Triclinic C10H8BrNO2S from first principles

This crystal was derived from C10H8FNO2S (P-1) by replacing F by Br.

HSE06+D3: hybrid DFT (VASP), gave the structure
r2SCAN+D3(BJ): meta-GGA DFT (our DFT code), relaxed for itself

Computing times, on virtual CPUs of a shared AMD EPYC server
Method | k-points | One run
HSE06+D3 (VASP) | 2×2×2 | not given
r2SCAN+D3(BJ) (our DFT code) | 3×3×3 | 2.1 min on 1 CPU
mBEEF (VASP) | 3×3×3 | not given
r2SCAN (VASP) | 3×3×3 | not given
HISS (our DFT code) | 2×2×2 | 1.8 min on 2 CPUs
One run is the wall time to compute the 46-atom cell from scratch, at fixed geometry with those k-points, plus any analysis of its bands, orbitals and charges, which differs between methods. Semilocal runs correct the energies, forces and stresses of HSE06+D3 (VASP) and HISS (our DFT code) for a coarse k-mesh, and a single run's time leaves them out.

An atom moved by 1.0 Å as the cell relaxed, so its bonds may not be those that it was built with. The formation energy's elemental references include the Br2 molecule, diamond-cubic C and the S8 molecule. HSE06+D3 (VASP): In tests on layered crystals, this functional mostly had a layer's own lattice within 1%, but put the layers 2 to 3% too far apart. The HSE06+D3 k-mesh is coarse, which can put its gap about 0.05 eV off.

data_C10H8BrNO2S
_symmetry_space_group_name_H-M 'P-1'
_symmetry_Int_Tables_number 2
_cell_length_a 7.809
_cell_length_b 8.887
_cell_length_c 9.024
_cell_angle_alpha 72.9
_cell_angle_beta 77.58
_cell_angle_gamma 67.78
loop_
_atom_site_label
_atom_site_fract_x
_atom_site_fract_y
_atom_site_fract_z
H1 0.4292 0.0432 0.714
H2 0.7445 0.2394 0.1619
H3 0.634 0.1729 0.3592
H4 0.3546 0.3077 0.5585
H5 0.69 0.4325 0.3715
H6 0.1482 0.8425 0.4576
H7 0.0242 0.8509 0.2253
H8 0.0636 0.5889 0.1573
C1 0.6109 0.0496 0.1923
C2 0.6459 0.1821 0.2354
C3 0.4662 0.2239 0.169
C4 0.4399 0.3276 0.0156
C5 0.2154 0.4342 0.3525
C6 0.2845 0.4271 0.4849
C7 0.2595 0.5744 0.5232
C8 0.1681 0.7266 0.4284
C9 0.0981 0.7321 0.2972
C10 0.1206 0.5859 0.2579
N1 0.5846 0.5881 0.1078
O1 0.2998 0.1112 0.4346
O2 0.1105 0.2675 0.216
Br1 0.2528 0.0382 0.9815
S1 0.2545 0.2477 0.3015

Band gap (eV): HSE06+D3 gives 4.64, r2SCAN+D3(BJ) gives 3.76
Formation energy (eV/atom): r2SCAN+D3(BJ) gives −0.108
Volume per atom (Å³): HSE06+D3 gives 11.96, r2SCAN+D3(BJ) gives 11.60

In HSE06+D3 the gap is indirect; the valence edge is mainly C p; the conduction edge is mainly C p.

At 0 K, rVV10 in our DFT code finds no imaginary vibration at the zone centre, though the machine-learned potential SevenNet-0+D3(BJ) finds it unstable, with imaginary vibration at the zone centre (down to 32i cm⁻¹).